Crystal record: Co5GeSi4 (P4/m)

The starting structure is that of CoSi (Pm-3m), with 1/5 of the Si replaced by Ge in one ordered arrangement.

Our DFT code relaxed the cell in r2SCAN, with our DFT code's soft PAW datasets, plane waves to 500 eV, Gaussian smearing of 0.1 eV. That geometry also served for the hybrid HSE06 (our DFT code). A copy was also relaxed with PBEsol (our DFT code) and the machine-learned potential PET-OMat-S.

Computing times, on virtual CPUs of a shared AMD EPYC server
Method | k-points | One run
r2SCAN (our DFT code) | 5×5×11 | 50 s on 1 CPU
r2SCAN (VASP) | 5×5×11 | not given
PBEsol (our DFT code) | 5×5×11 | 24 s on 1 CPU
r2SCAN+rVV10 (our DFT code) | 5×5×11 | 34 s on 1 CPU
HSE06 (our DFT code) | 5×5×10 | 1.8 min on 4 CPUs
PET-OMat-S | n/a | under 1 s on 1 CPU
One run is the wall time to compute the 10-atom cell from scratch, at fixed geometry with those k-points, plus any analysis of its bands, orbitals and charges, which differs between methods.

The properties listed below are for a state with no moment on Co. HSE06 tends to make a metal's bands too wide and its moments too large, so a GGA is often nearer to measurement. The density of states is a broadened average over interpolated bands, and can be 20% or more from the value at the Fermi level itself.

Property | Method and value
Formation energy (eV/atom) | r2SCAN gives −0.182, PBEsol gives −0.434, PET-OMat-S gives −0.327
Volume per atom (Å³) | r2SCAN gives 10.76, PBEsol gives 10.79, PET-OMat-S gives 11.16
Bulk modulus (GPa) | PBEsol gives 199
Density of states at E_F (states/eV per atom) | r2SCAN gives 0.62, HSE06 gives 0.32, PBEsol gives 0.70
Shear modulus (GPa) | PBEsol gives 42
Debye temperature from elasticity (K) | PBEsol gives 366

It has no band gap in r2SCAN, and the states at the Fermi level are mainly Co d. It has none in HSE06 either.

At 0 K, PBEsol finds no imaginary vibration at the zone centre, though PET-OMat-S finds it unstable against strain.

data_Co5GeSi4
_symmetry_space_group_name_H-M 'P4/m'
_symmetry_Int_Tables_number 83
_cell_length_a 6.415
_cell_length_b 6.415
_cell_length_c 2.615
_cell_angle_alpha 90
_cell_angle_beta 90
_cell_angle_gamma 90
loop_
_atom_site_label
_atom_site_fract_x
_atom_site_fract_y
_atom_site_fract_z
Si1 0.1111 0.298 0.5
Co1 0.3889 0.1734 0
Co2 0 0 0
Ge1 0.5 0.5 0.5